Relaxed structures: ZrO2

Shear strain was applied to ZrO2 between [010] and [001]. The strain is the decrease of the right angle between them, in hundredths of a radian. Only the atoms relaxed in the strained cells.

ZrO2 (Pbca), +1.5% shear strain between [010] and [001], relaxed in r2SCAN (VASP):
{"group": "P2_1/c", "cell": {"a": 5.273, "b": 5.101, "c": 10.098, "beta": 90.86}, "sites": [["O", "4e", 0.1259, 0.1285, 0.2101], ["O", "4e", 0.2386, 0.5028, 0.9773], ["O", "4e", 0.261, 0.0016, 0.9784], ["O", "4e", 0.3741, 0.626, 0.2106], ["Zr", "4e", 0.0341, 0.747, 0.6163], ["Zr", "4e", 0.4661, 0.2469, 0.6149]]}

ZrO2 (Pbca), +1.5% shear strain between [010] and [001], relaxed in PBEsol (VASP):
{"group": "P2_1/c", "cell": {"a": 5.251, "b": 5.074, "c": 10.052, "beta": 90.86}, "sites": [["O", "4e", 0.125, 0.1291, 0.2096], ["O", "4e", 0.2385, 0.5031, 0.9769], ["O", "4e", 0.2609, 0.0017, 0.9779], ["O", "4e", 0.3752, 0.6266, 0.21], ["Zr", "4e", 0.0349, 0.7473, 0.616], ["Zr", "4e", 0.4653, 0.2472, 0.6146]]}

ZrO2 (Pbca), +3% shear strain between [010] and [001], relaxed in r2SCAN (VASP):
{"group": "P2_1/c", "cell": {"a": 5.273, "b": 5.101, "c": 10.099, "beta": 91.72}, "sites": [["O", "4e", 0.1258, 0.1294, 0.21], ["O", "4e", 0.2384, 0.5034, 0.9768], ["O", "4e", 0.2608, 0.001, 0.979], ["O", "4e", 0.374, 0.6245, 0.211], ["Zr", "4e", 0.0341, 0.7469, 0.617], ["Zr", "4e", 0.4664, 0.2467, 0.6142]]}

ZrO2 (Pbca), +3% shear strain between [010] and [001], relaxed in PBEsol (VASP):
{"group": "P2_1/c", "cell": {"a": 5.252, "b": 5.074, "c": 10.053, "beta": 91.72}, "sites": [["O", "4e", 0.1251, 0.1301, 0.2094], ["O", "4e", 0.2382, 0.5037, 0.9764], ["O", "4e", 0.2607, 0.001, 0.9785], ["O", "4e", 0.3752, 0.6248, 0.2104], ["Zr", "4e", 0.0349, 0.7472, 0.6167], ["Zr", "4e", 0.4657, 0.247, 0.614]]}

ZrO2 (Pbca), +4.5% shear strain between [010] and [001], relaxed in r2SCAN (VASP):
{"group": "P2_1/c", "cell": {"a": 5.274, "b": 5.101, "c": 10.101, "beta": 92.58}, "sites": [["O", "4e", 0.1257, 0.1301, 0.2099], ["O", "4e", 0.2382, 0.504, 0.9763], ["O", "4e", 0.2606, 0.0004, 0.9797], ["O", "4e", 0.374, 0.6228, 0.2113], ["Zr", "4e", 0.0339, 0.7467, 0.6178], ["Zr", "4e", 0.4669, 0.2464, 0.6136]]}

ZrO2 (Pbca), +4.5% shear strain between [010] and [001], relaxed in PBEsol (VASP):
{"group": "P2_1/c", "cell": {"a": 5.253, "b": 5.074, "c": 10.054, "beta": 92.58}, "sites": [["O", "4e", 0.1251, 0.1308, 0.2094], ["O", "4e", 0.238, 0.5044, 0.976], ["O", "4e", 0.2604, 0.0003, 0.9792], ["O", "4e", 0.3753, 0.6229, 0.2108], ["Zr", "4e", 0.0348, 0.747, 0.6175], ["Zr", "4e", 0.4662, 0.2467, 0.6134]]}
